Hexagonal CaZnSSe from first principles

This crystal was built from MgZnSSe (P63mc; itself made from ZnS by substitution) by replacing Mg by Hg, then replacing Hg by Ca.

Method
We optimised the atoms and lattice with plane-wave HSE06 in VASP, keeping the symmetry. For comparison we relaxed it with r2SCAN (VASP), the machine-learned potential MACE-MPA-0 and SCAN (VASP).

Computing times, on virtual CPUs of a shared Intel Xeon server
Method | k-points | One run
HSE06 (VASP) | 5×5×2 | 7.7 min on 16 CPUs
r2SCAN (VASP) | 10×10×3 | 5.3 min on 2 CPUs
SCAN (VASP) | 10×10×3 | 4 min on 8 CPUs
MACE-MPA-0 | n/a | under 1 s on 1 CPU
One run is the wall time to compute the 8-atom cell from scratch, at fixed geometry with those k-points, plus any analysis of its bands, orbitals and charges, which differs between methods. Semilocal runs correct the energies, forces and stresses of HSE06 (VASP) for a coarse k-mesh, and a single run's time leaves them out.

The formation energy's elemental references include the S8 molecule. The HSE06 k-mesh is coarse, which can put its gap about 0.05 eV off.

Structure
The crystal is hexagonal (P63mc). Its primitive cell in POSCAR format:
CaZnSSe
1.0
4.2634 0 0
-2.1317 3.6922 0
0 0 13.8415
Ca S Zn Se
2 2 2 2
Direct
0 0 0.4931
0 0 0.9931
0.6667 0.3333 0.9243
0.3333 0.6667 0.4243
0.6667 0.3333 0.7559
0.3333 0.6667 0.2559
0 0 0.7018
0 0 0.2018

Ca has 3 S at 2.64 and 1 Se at 2.89 Å; Zn has 1 S at 2.33 and 3 Se at 2.57 Å.

Properties
Band gap (eV): HSE06 gives 2.59, r2SCAN gives 2.09, SCAN gives 2.02
Formation energy (eV/atom): HSE06 gives −1.389, r2SCAN gives −1.430, MACE-MPA-0 gives −1.264
Volume per atom (Å³): HSE06 gives 27.23, r2SCAN gives 26.96, MACE-MPA-0 gives 27.71, SCAN gives 26.75
Harmonic-mean electron mass (m_e): HSE06 gives 0.185, r2SCAN gives 0.182, SCAN gives 0.176
Harmonic-mean hole mass (m_e): HSE06 gives 0.51, r2SCAN gives 0.50, SCAN gives 0.48

In HSE06 the gap is direct; the valence edge is mainly Se p; the conduction edge is mainly Zn s and Se s. LDA in the program GPAW disagrees on the band gap, giving 1.37 eV.

Stability
At 0 K, MACE-MPA-0 finds a vibration that is very soft or unstable.